Triclinic KMoS2 from first principles

The starting structure is that of LiMoS2 (P-1), with Li replaced by K.

Structure relaxed by PBEsol in the program GPAW. Also run on that structure: the hybrid HSE03 (VASP) and SCAN (VASP).

Computing times, on virtual CPUs of a shared server
Method | k-points | One run
PBEsol (GPAW) | 3×4×4 | 6.3 min on 8 CPUs
SCAN (VASP) | 3×4×4 | not given
HSE03 (VASP) | 2×2×2 | not given
One run is the wall time to compute the 16-atom cell from scratch, at fixed geometry with those k-points, plus any analysis of its bands, orbitals and charges, which differs between methods.

The formation energy's elemental references include the S8 molecule.

The crystal is triclinic, P-1 (No. 2), with a = 6.755 Å, b = 6.884 Å, c = 7.475 Å, α = 89.8°, β = 89.9°, γ = 61.0°. Its sites are S 2i (0.352, 0.062, 0.723), 2i (0.185, 0.892, 0.302), 2i (0.682, 0.405, 0.344), 2i (0.148, 0.434, 0.325); K 2i (0.475, 0.290, 0.006), 2i (0.004, 0.244, 0.019); Mo 2i (0.489, 0.213, 0.501), 2i (0.059, 0.191, 0.505).

Property | PBEsol | HSE03 | SCAN
Band gap (eV) | 0.87 | 1.29 | 1.03
Formation energy (eV/atom) | −0.965 | n/a | n/a
Volume per atom (Å³) | 19.00 | n/a | n/a
Harmonic-mean electron mass (m_e) | 0.550 | n/a | 0.594

In PBEsol the gap is direct; the valence edge is mainly Mo d; the conduction edge is mainly Mo d.

The machine-learned potential SevenNet-l3i5 relaxes the crystal into a higher symmetry, or very nearly so.